Crystal record: Sc2NiGaO6 (R3)

Sc2NiGaO6 was derived from Sc2VAlO6 (R3) by replacing V by Ni, then replacing Al by Ga.

Structure relaxed by r2SCAN in the program VASP. Relaxed separately: PBEsol (Quantum ESPRESSO) and the machine-learned potential CHGNet 0.3.0.

Computing times, on virtual CPUs of a shared Intel Xeon server
Method | k-points | One run
r2SCAN (VASP) | 8×8×8 | not given
PBEsol (Quantum ESPRESSO) | 8×8×8 | 2.6 min on 16 CPUs
v2-sregTM (VASP) | 8×8×8 | not given
HSE06 (VASP) | 4×4×4 | not given
HSE12s (VASP) | 4×4×4 | not given
CHGNet 0.3.0 | n/a | under 1 s on 1 CPU
One run is the wall time to compute the 10-atom cell from scratch, at fixed geometry with those k-points, plus any analysis of its bands, orbitals and charges, which differs between methods.

r2SCAN tends to overstate a metal's moments. The density of states is a broadened average over interpolated bands, and can be 20% or more from the value at the Fermi level itself. The spins were started parallel, and another order may lie lower.

data_Sc2NiGaO6
_symmetry_space_group_name_H-M 'R3'
_symmetry_Int_Tables_number 146
_cell_length_a 5.158
_cell_length_b 5.158
_cell_length_c 13.64
_cell_angle_alpha 90
_cell_angle_beta 90
_cell_angle_gamma 120
loop_
_atom_site_label
_atom_site_fract_x
_atom_site_fract_y
_atom_site_fract_z
O1 0.0511 0.355 0.2801
O2 0.3159 0.2824 0.1135
Ga1 0 0 0.2147
Sc1 0 0 0.0029
Sc2 0 0 0.4987
Ni1 0 0 0.7075

Property | r2SCAN | PBEsol | CHGNet 0.3.0
Formation energy (eV/atom) | −2.647 | −2.423 | n/a
Spin moment per atom (μB) | 0.10 | 0.10 | n/a
Volume per atom (Å³) | 10.47 | 10.32 | 10.89
Bulk modulus (GPa) | n/a | n/a | 96
Density of states at E_F (states/eV per atom) | 0.31 | 0.33 | n/a

It has no band gap in r2SCAN, and the states at the Fermi level are mainly Ni d and O p. PBEsol+DMFT in the program w2dynamics has no result, as its self-consistent loop didn't settle.

At 0 K, CHGNet 0.3.0 finds no imaginary vibration in a supercell of 80 atoms.